Relaxed structures: HfZr3SiC2

In HfZr3SiC2, every Zr atom was replaced by Ti, V or Ta. Each began in the structure of HfZr3SiC2, and the atoms and the lattice relaxed within its symmetry.

HfZr3SiC2 (Cmcm), relaxed in PBEsol:
{"group": "Cmcm", "cell": {"a": 3.381, "b": 11.187, "c": 11.542}, "sites": [["C", "8f", 0, 0.3638, 0.5627], ["Hf", "4c", 0, 0.4267, 0.75], ["Si", "4c", 0, 0.1056, 0.75], ["Zr", "4a", 0, 0, 0], ["Zr", "8f", 0, 0.2653, 0.1094]]}

HfZr3SiC2 (Cmcm), relaxed in HSE03:
{"group": "Cmcm", "cell": {"a": 3.4, "b": 11.238, "c": 11.641}, "sites": [["C", "8f", 0, 0.3637, 0.5625], ["Hf", "4c", 0, 0.4262, 0.75], ["Si", "4c", 0, 0.1065, 0.75], ["Zr", "4a", 0, 0, 0], ["Zr", "8f", 0, 0.2649, 0.1088]]}

HfTi3SiC2 (Cmcm), relaxed in PBEsol:
{"group": "Cmcm", "cell": {"a": 3.155, "b": 10.354, "c": 11.227}, "sites": [["C", "8f", 0, 0.3656, 0.5565], ["Hf", "4c", 0, 0.4232, 0.75], ["Si", "4c", 0, 0.1265, 0.75], ["Ti", "4a", 0, 0, 0], ["Ti", "8f", 0, 0.2611, 0.1022]]}

HfTi3SiC2 (Cmcm), relaxed in HSE06:
{"group": "Cmcm", "cell": {"a": 3.162, "b": 10.415, "c": 11.256}, "sites": [["C", "8f", 0, 0.3647, 0.5558], ["Hf", "4c", 0, 0.4231, 0.75], ["Si", "4c", 0, 0.126, 0.75], ["Ti", "4a", 0, 0, 0], ["Ti", "8f", 0, 0.2611, 0.1021]]}

HfV3SiC2 (Cmcm), unstable to distortion according to a learned potential, relaxed in PBEsol:
{"group": "Cmcm", "cell": {"a": 3.088, "b": 9.909, "c": 10.788}, "sites": [["C", "8f", 0, 0.3673, 0.5535], ["Hf", "4c", 0, 0.4314, 0.75], ["Si", "4c", 0, 0.141, 0.75], ["V", "4a", 0, 0, 0], ["V", "8f", 0, 0.255, 0.1009]]}

HfV3SiC2 (Cmcm), unstable to distortion according to a learned potential, relaxed in HSE06:
{"group": "Cmcm", "cell": {"a": 3.107, "b": 9.953, "c": 10.717}, "sites": [["C", "8f", 0, 0.3671, 0.5527], ["Hf", "4c", 0, 0.434, 0.75], ["Si", "4c", 0, 0.1442, 0.75], ["V", "4a", 0, 0, 0], ["V", "8f", 0, 0.2525, 0.1004]]}

HfTa3SiC2 (Cmcm), relaxed in PBEsol:
{"group": "Cmcm", "cell": {"a": 3.295, "b": 10.344, "c": 11.218}, "sites": [["C", "8f", 0, 0.3643, 0.5598], ["Hf", "4c", 0, 0.4268, 0.75], ["Si", "4c", 0, 0.1181, 0.75], ["Ta", "4a", 0, 0, 0], ["Ta", "8f", 0, 0.2651, 0.1082]]}

HfTa3SiC2 (Cmcm), relaxed in HSE03:
{"group": "Cmcm", "cell": {"a": 3.314, "b": 10.396, "c": 11.241}, "sites": [["C", "8f", 0, 0.3637, 0.5598], ["Hf", "4c", 0, 0.4269, 0.75], ["Si", "4c", 0, 0.1183, 0.75], ["Ta", "4a", 0, 0, 0], ["Ta", "8f", 0, 0.2652, 0.108]]}

HfTa3SiC2 (Cmcm), relaxed in HSE06:
{"group": "Cmcm", "cell": {"a": 3.314, "b": 10.387, "c": 11.232}, "sites": [["C", "8f", 0, 0.3636, 0.5599], ["Hf", "4c", 0, 0.4268, 0.75], ["Si", "4c", 0, 0.1181, 0.75], ["Ta", "4a", 0, 0, 0], ["Ta", "8f", 0, 0.2653, 0.108]]}

HfTa3SiC2 (Cmcm), held on the lattice of HfZr3SiC2, relaxed in r2SCAN:
{"group": "Cmcm", "cell": {"a": 3.422, "b": 11.262, "c": 11.626}, "sites": [["C", "8f", 0, 0.3656, 0.5582], ["Hf", "4c", 0, 0.4297, 0.75], ["Si", "4c", 0, 0.1241, 0.75], ["Ta", "4a", 0, 0, 0], ["Ta", "8f", 0, 0.2549, 0.1051]]}

HfTa3SiC2 (Cmcm), held on the lattice of HfZr3SiC2, relaxed in PBEsol:
{"group": "Cmcm", "cell": {"a": 3.381, "b": 11.186, "c": 11.542}, "sites": [["C", "8f", 0, 0.3659, 0.5582], ["Hf", "4c", 0, 0.4299, 0.75], ["Si", "4c", 0, 0.1238, 0.75], ["Ta", "4a", 0, 0, 0], ["Ta", "8f", 0, 0.2553, 0.1055]]}

HfTa3SiC2 (Cmcm), held on the lattice of HfZr3SiC2, relaxed in HSE06:
{"group": "Cmcm", "cell": {"a": 3.397, "b": 11.233, "c": 11.643}, "sites": [["C", "8f", 0, 0.3661, 0.5581], ["Hf", "4c", 0, 0.4299, 0.75], ["Si", "4c", 0, 0.1257, 0.75], ["Ta", "4a", 0, 0, 0], ["Ta", "8f", 0, 0.254, 0.1044]]}
